Crystal record: NiInSn (I4/mmm)

NiInSn was derived from CuAuSn (I4/mmm) by replacing Cu by Ni, then replacing Au by In.

How was it computed?
Our DFT code relaxed the cell in r2SCAN, with our DFT code's soft PAW datasets, plane waves to 500 eV, Gaussian smearing of 0.1 eV. A copy was also relaxed with the hybrid HSE06 (our DFT code), PBEsol (our DFT code) and the machine-learned potential MACE-MPA-0.

Computing times, on virtual CPUs of a shared AMD EPYC server
Method | k-points | One run
r2SCAN (our DFT code) | 10×10×10 | 66 s on 1 CPU
r2SCAN (VASP) | 10×10×10 | not given
PBEsol (our DFT code) | 10×10×10 | 46 s on 1 CPU
r2SCAN+rVV10 (our DFT code) | 10×10×10 | 41 s on 1 CPU
HSE06 (our DFT code) | 8×8×8 | 1.7 min on 8 CPUs
HSE12s (our DFT code) | 8×8×8 | 88 s on 8 CPUs
MACE-MPA-0 | n/a | under 1 s on 1 CPU
PBEsol+DMFT (w2dynamics) | 10×10×10 | not given
One run is the wall time to compute the 6-atom cell from scratch, at fixed geometry with those k-points, plus any analysis of its bands, orbitals and charges, which differs between methods. DMFT's k-points and times are for primitive cells, which can have fewer atoms, and one run covers its bands and all the iterations of its loop.

The properties listed below are for a state with no moment on Ni. HSE06 tends to make a metal's bands too wide and its moments too large, so a GGA is often nearer to measurement. The density of states is a broadened average over interpolated bands, and can be 20% or more from the value at the Fermi level itself.

Where are the atoms?
Tetragonal, I4/mmm (No. 139), with a = 4.389 Å, c = 12.081 Å
Ni 4c (0, 1/2, 0)
Sn 4e (0, 0, 0.3705)
In 4e (0, 0, 0.1316)

What is known of its stability?
At 0 K, r2SCAN finds no imaginary vibration at the zone centre.

What does the calculation predict?
Property | r2SCAN | HSE06 | PBEsol | MACE-MPA-0
Formation energy (eV/atom) | −0.112 | −0.179 | −0.153 | −0.096
Volume per atom (Å³) | 19.39 | 19.27 | 19.07 | 20.14
Bulk modulus (GPa) | n/a | 90 | 88 | 69
Density of states at E_F (states/eV per atom) | 0.36 | 0.27 | 0.40 | n/a
Shear modulus (GPa) | n/a | 46 | 41 | 23
Debye temperature from elasticity (K) | n/a | 289 | 274 | 207
Highest phonon at Γ (cm⁻¹) | 188 | 190 | 187 | 167

It has no band gap in r2SCAN. It has none in HSE06 or HSE12s either. Dynamical mean-field theory (PBEsol+DMFT in w2dynamics; U = 8.5 eV and J = 0.93 eV on Ni d) describes the paramagnet at 600 K. Such results depend on U and J. The paramagnet is a Fermi liquid. It has a mass enhancement of 1.1 and no large unscreened d moment.